Relaxed structures: Cs2AgSbI6

In Cs2AgSbI6, every I atom was replaced by Cl or Br. Each began in the structure of Cs2AgSbI6, and the atoms and the lattice relaxed within its symmetry.

Cs2AgSbI6 (Fm-3m), unstable to distortion according to a learned potential, relaxed in r2SCAN (VASP):
{"group": "Fm-3m", "cell": {"a": 12.031}, "sites": [["Ag", "4b", 0, 0, 0.5], ["Cs", "8c", 0.25, 0.25, 0.25], ["I", "24e", 0, 0, 0.2511], ["Sb", "4a", 0, 0, 0]]}

Cs2AgSbI6 (Fm-3m), unstable to distortion according to a learned potential, relaxed in PBE (VASP):
{"group": "Fm-3m", "cell": {"a": 12.133}, "sites": [["Ag", "4b", 0, 0, 0.5], ["Cs", "8c", 0.25, 0.25, 0.25], ["I", "24e", 0, 0, 0.251], ["Sb", "4a", 0, 0, 0]]}

Cs2AgSbI6 (Fm-3m), unstable to distortion according to a learned potential, relaxed in LAK (VASP):
{"group": "Fm-3m", "cell": {"a": 12.211}, "sites": [["Ag", "4b", 0, 0, 0.5], ["Cs", "8c", 0.25, 0.25, 0.25], ["I", "24e", 0, 0, 0.2502], ["Sb", "4a", 0, 0, 0]]}

Cs2AgSbCl6 (Fm-3m), relaxed in LAK (VASP):
{"group": "Fm-3m", "cell": {"a": 10.792}, "sites": [["Ag", "4b", 0, 0, 0.5], ["Cl", "24e", 0, 0, 0.2469], ["Cs", "8c", 0.25, 0.25, 0.25], ["Sb", "4a", 0, 0, 0]]}

Cs2AgSbBr6 (Fm-3m), held on the lattice of Cs2AgSbI6, relaxed in r2SCAN (VASP):
{"group": "Fm-3m", "cell": {"a": 12.032}, "sites": [["Ag", "4b", 0, 0, 0.5], ["Br", "24e", 0, 0, 0.2401], ["Cs", "8c", 0.25, 0.25, 0.25], ["Sb", "4a", 0, 0, 0]]}

Cs2AgSbBr6 (Fm-3m), held on the lattice of Cs2AgSbI6, relaxed in PBE (VASP):
{"group": "Fm-3m", "cell": {"a": 12.133}, "sites": [["Ag", "4b", 0, 0, 0.5], ["Br", "24e", 0, 0, 0.2392], ["Cs", "8c", 0.25, 0.25, 0.25], ["Sb", "4a", 0, 0, 0]]}

Cs2AgSbBr6 (Fm-3m), held on the lattice of Cs2AgSbI6, relaxed in LAK (VASP):
{"group": "Fm-3m", "cell": {"a": 12.211}, "sites": [["Ag", "4b", 0, 0, 0.5], ["Br", "24e", 0, 0, 0.2399], ["Cs", "8c", 0.25, 0.25, 0.25], ["Sb", "4a", 0, 0, 0]]}
